Relaxed structures: HfTi5N6

In HfTi5N6, one N atom in 12 (next to 2 Hf and 4 Ti) was replaced by C or O. All runs used one cell of 24 atoms, in which the atoms and the lattice relaxed.

HfTi5N6 (P-1), relaxed in PBEsol:
{"group": "P-1", "cell": {"a": 3.017, "b": 5.221, "c": 7.965, "alpha": 109.09, "beta": 100.9, "gamma": 90.04}, "sites": [["Hf", "1d", 0.5, 0, 0], ["N", "2i", 0.0874, 0.9144, 0.1747], ["N", "2i", 0.2506, 0.7499, 0.501], ["N", "2i", 0.4144, 0.5749, 0.8289], ["Ti", "1c", 0, 0.5, 0], ["Ti", "2i", 0.1697, 0.3398, 0.3394], ["Ti", "2i", 0.3311, 0.1681, 0.6625]]}

C substituting for N (next to 2 Hf and 4 Ti) in HfTi5N6 (P-1), 1 in 12, relaxed in PBEsol:
24
Lattice="0.0004 6.0458 -0.0011 -1.7411 -3.0239 4.9309 6.0949 1.5109 4.9307" pbc="T T T"
Hf 0.001 1.51 0.002
Hf 0 4.536 0.002
N 0.919 3.023 1.288
N 0.928 6.046 1.294
Ti 1.762 1.513 2.502
Ti -0.862 3.019 2.473
Ti 1.77 4.53 2.495
N 2.612 0.003 3.704
N 0.042 1.514 3.677
N 2.614 3.019 3.702
N 0.047 4.53 3.677
Ti 0.91 0.005 4.92
Ti 3.431 1.513 4.926
Ti 0.924 3.017 4.922
Ti 3.458 4.533 4.906
N 1.726 -1.513 6.147
N 4.311 -0.002 6.184
N 1.735 1.51 6.151
N 4.311 3.023 6.182
Ti 2.59 0.007 7.374
Ti 5.197 1.513 7.411
Ti 2.594 3.014 7.374
N 3.439 -1.513 8.578
C 3.436 1.51 8.574

O substituting for N (next to 2 Hf and 4 Ti) in HfTi5N6 (P-1), 1 in 12, relaxed in PBEsol:
24
Lattice="-0.0006 6.0331 0.0001 -1.7524 -3.0163 4.9303 6.0806 1.5078 4.9115" pbc="T T T"
Hf 0.013 1.488 0.022
Hf 0.011 4.543 0.019
N 0.91 3.02 1.277
N 0.926 6.029 1.272
Ti -0.816 -0.003 2.418
Ti 1.747 1.508 2.481
Ti 1.75 4.525 2.487
N 0.031 1.502 3.68
N 2.622 3.025 3.696
N 0.022 4.531 3.673
N 2.625 6.025 3.697
Ti 0.92 -0.008 4.928
Ti 3.431 1.51 4.929
Ti 0.903 3.026 4.923
Ti 3.374 4.524 4.992
N 1.688 -1.508 6.149
N 4.3 0.004 6.169
N 1.728 1.508 6.16
N 4.298 3.012 6.171
Ti 2.556 -0.069 7.31
Ti 2.55 3.086 7.309
Ti 5.189 4.525 7.37
N 3.415 -1.508 8.567
O 3.412 1.508 8.562
